Crystal record: CdZnV2O7 (Ima2)

The starting structure is that of Cd2Nb2O7 (Ima2), with Nb replaced by V, and the Cd on one of its sites replaced by Zn.

VASP relaxed the atoms and the lattice in PBE+U, with PBE PAW potentials (O, V_pv, Zn, Cd), a 520 eV cutoff, Gaussian smearing of 0.05 eV, U = 3.25 eV on V d and 4×4×4 k-points along the computed cell's own vectors. r2SCAN was run once at that geometry, with no U, from the same starting spins. The spins are collinear and spin–orbit coupling is left out, so no moment has an orbital part. An atom's moment is the part within a sphere round it, so the atoms' moments needn't add up to the cell's.

Computing times, on virtual CPUs of a shared Intel Xeon server
Method | k-points | Work | Runs | Total CPU time
PBE+U (VASP) | 4×4×4 | 1 cell of 22 atoms, relaxed | 4 | 2.1 h
r2SCAN (VASP) | 4×4×4 | 1 cell of 22 atoms, fixed geometry | 1 | 57 min
A total includes any relaxation, mostly from another method's geometry, and further runs for band edges, spin states, other properties or references, whose cells and meshes can differ.

The PBE+U formation energy is against the pure elements, each relaxed by the same method but with no U on V. It includes the fitted corrections of Wang et al. (2021) that the Materials Project uses: −0.687 eV for each O and −1.700 eV for each V. In a test on known compounds, such values lay typically 0.05 eV per atom from measured enthalpies, and over 0.18 in one case of ten. It doesn't show whether the crystal is stable against other compounds.

Net spin moment of the 22-atom cell: PBE+U gives 0.00 μB, r2SCAN gives 0.00 μB
Formation energy: PBE+U gives −2.033 eV/atom
Volume: PBE+U gives 11.57 Å³ per atom

In PBE+U the state given has no atom with a moment of 0.1 μB or more, and a gap at the computed k-points. Its spins started with sizes of 3 μB on V. The crystal was first relaxed from a start with parallel spins, and two other patterns of signs were then tried at that geometry. Both ended with much the same moments as the first. An order that wasn't tried may lie lower. The relaxation kept the symmetry of the atoms and their starting spins. Any distortions of under 0.02 Å were then averaged out.

The crystal is orthorhombic, Ima2 (No. 46), with a = 6.944 Å, b = 9.977 Å, c = 7.350 Å. These and the sites are of the conventional cell, and the computed one has 22 atoms.

Element | Site | Position | Spin moment in PBE+U (μB) | Spin moment in r2SCAN (μB)
O | 8c | 0.5566, 0.1260, 0.2076 | 0.00 | 0.00
O | 4b | 1/4, 0.1058, 0.4890 | 0.00 | 0.00
O | 4b | 1/4, 0.0634, 0.0185 | 0.00 | 0.00
O | 4b | 1/4, 0.6822, 0.0183 | 0.00 | 0.00
O | 8c | 0.0609, 0.6274, 0.3324 | 0.00 | 0.00
V | 4b | 3/4, 0.2460, 0.2283 | 0.00 | 0.00
V | 4a | 0, 0, 0.9854 | 0.00 | 0.00
Zn | 4a | 0, 0, 0.4442 | 0.00 | 0.00
Cd | 4b | 1/4, 0.2514, 0.2363 | 0.00 | 0.00